Ti3Ir2CuGa2Al (Amm2)

The starting structure is a calculated one from the Open Quantum Materials Database.

How was it computed?
The geometry is from r2SCAN (our DFT code, 500 eV cutoff) under symmetry constraints. Single-point runs followed with the hybrid HSE06 (our DFT code). Values from PBEsol (our DFT code) follow a separate relaxation.

Computing times, on virtual CPUs of a shared Intel Xeon server
Method | k-points | One run
r2SCAN (our DFT code) | 10×5×5 | 2.8 min on 1 CPU
PBEsol (our DFT code) | 10×5×5 | 88 s on 1 CPU
OFR2 (VASP) | 10×5×5 | not given
MS2 (GPAW) | 10×5×5 | not given
HSE06 (our DFT code) | 10×5×5 | 2.2 min on 6 CPUs
One run is the wall time to compute the 9-atom cell from scratch, at fixed geometry with those k-points, plus any analysis of its bands, orbitals and charges, which differs between methods.

HSE06 tends to make a metal's bands too wide and its moments too large, so a GGA is often nearer to measurement. The density of states is a broadened average over interpolated bands, and can be 20% or more from the value at the Fermi level itself. A review of the runs doubts the density of states, as the average over energy may be far from the value at the Fermi level itself, and can even change the other way.

Where are the atoms?
The crystal is orthorhombic (Amm2). Its primitive cell in POSCAR format:
Ti3Ir2CuGa2Al
1.0
2.9798 0 0
0 6.2232 3.5779
0 -6.2232 3.5779
Al Ti Cu Ga Ir
1 3 1 2 2
Direct
0.5 0.6578 0.6578
0 0.0015 0.0015
0 0.7666 0.3791
0 0.3791 0.7666
0 0.3822 0.3822
0.5 0.3855 0.1071
0.5 0.1071 0.3855
0.5 0.0444 0.7169
0.5 0.7169 0.0444

What is known of its stability?
At 0 K, r2SCAN finds no imaginary vibration in a supercell of 144 atoms, though the machine-learned potential SevenNet-l3i5 finds it unstable, with imaginary vibration in a supercell of 36 atoms (down to 49i cm⁻¹).

What does the calculation predict?
Property | Method and value
Formation energy (eV/atom) | r2SCAN gives −0.738, PBEsol gives −0.690
Volume per atom (Å³) | r2SCAN gives 14.74, PBEsol gives 14.52
Bulk modulus (GPa) | PBEsol gives 180
Density of states at E_F (states/eV per atom) | r2SCAN gives 0.40, HSE06 gives 0.26, PBEsol gives 0.44
Shear modulus (GPa) | PBEsol gives 92
Debye temperature from elasticity (K) | PBEsol gives 421

It has no band gap in r2SCAN, and the states at the Fermi level are mainly Ti d. It has none in HSE06 either. The machine-learned potential SevenNet-l3i5 disagrees on the shear modulus, giving 41 GPa.